Trigonal Co2Pt7 from first principles

This crystal was derived from Co2Ni7 (P-31m) by replacing Ni by Pt.

Method
We optimised the atoms and lattice with plane-wave PBEsol in VASP, keeping the symmetry. We then ran LDA+SOC (VASP) and r2SCAN (GPAW) on the result. For comparison we relaxed it with the machine-learned potential PET-OMat-S.

Computing times, on virtual CPUs of a shared Intel Xeon server
Method | k-points | One run
PBEsol (VASP) | 9×9×5 | not given
LDA+SOC (VASP) | 9×9×5 | not given
r2SCAN (GPAW) | 9×9×5 | 10 min on 8 CPUs
OFR2 (VASP) | 9×9×5 | not given
PET-OMat-S | n/a | under 1 s on 1 CPU
PBEsol+DMFT (w2dynamics) | 10×10×6 | not given
One run is the wall time to compute the 9-atom cell from scratch, at fixed geometry with those k-points, plus any analysis of its bands, orbitals and charges, which differs between methods. DMFT's k-points and times are for primitive cells, which can have fewer atoms, and one run covers its bands and all the iterations of its loop.

The density of states is a broadened average over interpolated bands, and can be 20% or more from the value at the Fermi level itself. The spins were started parallel, and another order may lie lower.

Structure
data_Co2Pt7
_symmetry_space_group_name_H-M 'P-31m'
_symmetry_Int_Tables_number 162
_cell_length_a 4.714
_cell_length_b 4.714
_cell_length_c 6.647
_cell_angle_alpha 90
_cell_angle_beta 90
_cell_angle_gamma 120
loop_
_atom_site_label
_atom_site_fract_x
_atom_site_fract_y
_atom_site_fract_z
Co1 0.3333 0.6667 0
Pt1 0 0 0
Pt2 0 0.3386 0.3226

Stability
At 0 K, PET-OMat-S finds no imaginary vibration in a supercell of 72 atoms.

Properties
Formation energy (eV/atom): PBEsol gives −0.042, PET-OMat-S gives −0.062
Spin moment per atom (μB): PBEsol gives 0.66, LDA+SOC gives 0.62, r2SCAN gives 0.70
Volume per atom (Å³): PBEsol gives 14.21, PET-OMat-S gives 14.77
Bulk modulus (GPa): PET-OMat-S gives 219
Density of states at E_F (states/eV per atom): PBEsol gives 1.14, LDA+SOC gives 1.25, r2SCAN gives 0.80

It has no band gap in PBEsol, and the states at the Fermi level are mainly Pt d and Co d. The force field EAM disagrees on the bulk modulus, giving 280 GPa. Dynamical mean-field theory (PBEsol+DMFT in w2dynamics; U = 7.3 eV and J = 0.88 eV on Co d) describes the paramagnet at 600 K. Such results depend on U and J. The paramagnet is a bad metal, in which d electrons of Co scatter too strongly to form quasiparticles, so it has no mass enhancement. It has unscreened d moments of up to 1.6 μB.